Relaxed structures: MnFe2Ni

One point defect at a time was put into MnFe2Ni: Fe vacancy; Ni vacancy; Fe-on-Ni antisite. The perfect cell has 36 atoms. Its lattice was held, and the atoms relaxed.

MnFe2Ni (I4/mmm), spin-polarized, relaxed in r2SCAN (doubtful):
{"group": "I4/mmm", "cell": {"a": 3.482, "c": 7.986}, "sites": [["Fe", "4d", 0, 0.5, 0.25], ["Mn", "2a", 0, 0, 0], ["Ni", "2b", 0, 0, 0.5]]}

A neutral Fe vacancy in MnFe2Ni (I4/mmm), 36-atom cell, spin-polarized, relaxed in PBEsol (doubtful):
{"group": "I-4m2", "cell": {"a": 10.365, "c": 7.151}, "sites": [["Fe", "2a", 0, 0, 0], ["Fe", "8g", 0.1632, 0.1632, 0.5], ["Fe", "8g", 0.168, 0.168, 0], ["Fe", "8i", 0, 0.3319, 0.501], ["Fe", "8i", 0, 0.3327, 0.0012], ["Mn", "2c", 0, 0.5, 0.25], ["Mn", "8h", 0.1668, 0.3332, 0.75], ["Mn", "8i", 0, 0.1653, 0.2511], ["Ni", "2d", 0, 0.5, 0.75], ["Ni", "8h", 0.167, 0.333, 0.25], ["Ni", "8i", 0, 0.1667, 0.7514]]}

A neutral Fe vacancy in MnFe2Ni (I4/mmm), 36-atom cell, spin-polarized, relaxed in r2SCAN (doubtful):
{"group": "I-4m2", "cell": {"a": 10.447, "c": 7.986}, "sites": [["Fe", "2a", 0, 0, 0], ["Fe", "8g", 0.1598, 0.1598, 0.5], ["Fe", "8g", 0.1689, 0.1689, 0], ["Fe", "8i", 0, 0.3319, 0.0005], ["Fe", "8i", 0, 0.3344, 0.498], ["Mn", "2c", 0, 0.5, 0.25], ["Mn", "8h", 0.1667, 0.3333, 0.75], ["Mn", "8i", 0, 0.1649, 0.2491], ["Ni", "2d", 0, 0.5, 0.75], ["Ni", "8h", 0.1668, 0.3332, 0.25], ["Ni", "8i", 0, 0.167, 0.7487]]}

A neutral Ni vacancy in MnFe2Ni (I4/mmm), 36-atom cell, spin-polarized, relaxed in PBEsol (doubtful):
{"group": "I4/mmm", "cell": {"a": 10.365, "c": 7.151}, "sites": [["Fe", "4d", 0, 0.5, 0.25], ["Fe", "16k", 0.1674, 0.3326, 0.25], ["Fe", "16n", 0, 0.1636, 0.2472], ["Mn", "2a", 0, 0, 0], ["Mn", "8h", 0.1514, 0.1514, 0.5], ["Mn", "8i", 0, 0.3329, 0], ["Ni", "8h", 0.1697, 0.1697, 0], ["Ni", "8j", 0, 0.3349, 0.5]]}

A neutral Ni vacancy in MnFe2Ni (I4/mmm), 36-atom cell, spin-polarized, relaxed in r2SCAN (doubtful):
{"group": "I4/mmm", "cell": {"a": 10.447, "c": 7.986}, "sites": [["Fe", "4d", 0, 0.5, 0.25], ["Fe", "16k", 0.167, 0.333, 0.25], ["Fe", "16n", 0, 0.1681, 0.2443], ["Mn", "2a", 0, 0, 0], ["Mn", "8h", 0.1608, 0.1608, 0.5], ["Mn", "8i", 0, 0.3373, 0], ["Ni", "8h", 0.1693, 0.1693, 0], ["Ni", "8j", 0, 0.329, 0.5]]}

A neutral Fe-on-Ni antisite in MnFe2Ni (I4/mmm), 36-atom cell, spin-polarized, relaxed in PBEsol (doubtful):
{"group": "I4/mmm", "cell": {"a": 10.365, "c": 7.151}, "sites": [["Fe", "2b", 0, 0, 0.5], ["Fe", "4d", 0, 0.5, 0.25], ["Fe", "16k", 0.1667, 0.3333, 0.25], ["Fe", "16n", 0, 0.1655, 0.2508], ["Mn", "2a", 0, 0, 0], ["Mn", "8h", 0.1666, 0.1666, 0.5], ["Mn", "8i", 0, 0.3333, 0], ["Ni", "8h", 0.1663, 0.1663, 0], ["Ni", "8j", 0, 0.3333, 0.5]]}

A neutral Fe-on-Ni antisite in MnFe2Ni (I4/mmm), 36-atom cell, spin-polarized, relaxed in r2SCAN (doubtful):
{"group": "I4/mmm", "cell": {"a": 10.447, "c": 7.986}, "sites": [["Fe", "2b", 0, 0, 0.5], ["Fe", "4d", 0, 0.5, 0.25], ["Fe", "16k", 0.1664, 0.3336, 0.25], ["Fe", "16n", 0, 0.1676, 0.2532], ["Mn", "2a", 0, 0, 0], ["Mn", "8h", 0.1724, 0.1724, 0.5], ["Mn", "8i", 0, 0.3352, 0], ["Ni", "8h", 0.1636, 0.1636, 0], ["Ni", "8j", 0, 0.3296, 0.5]]}
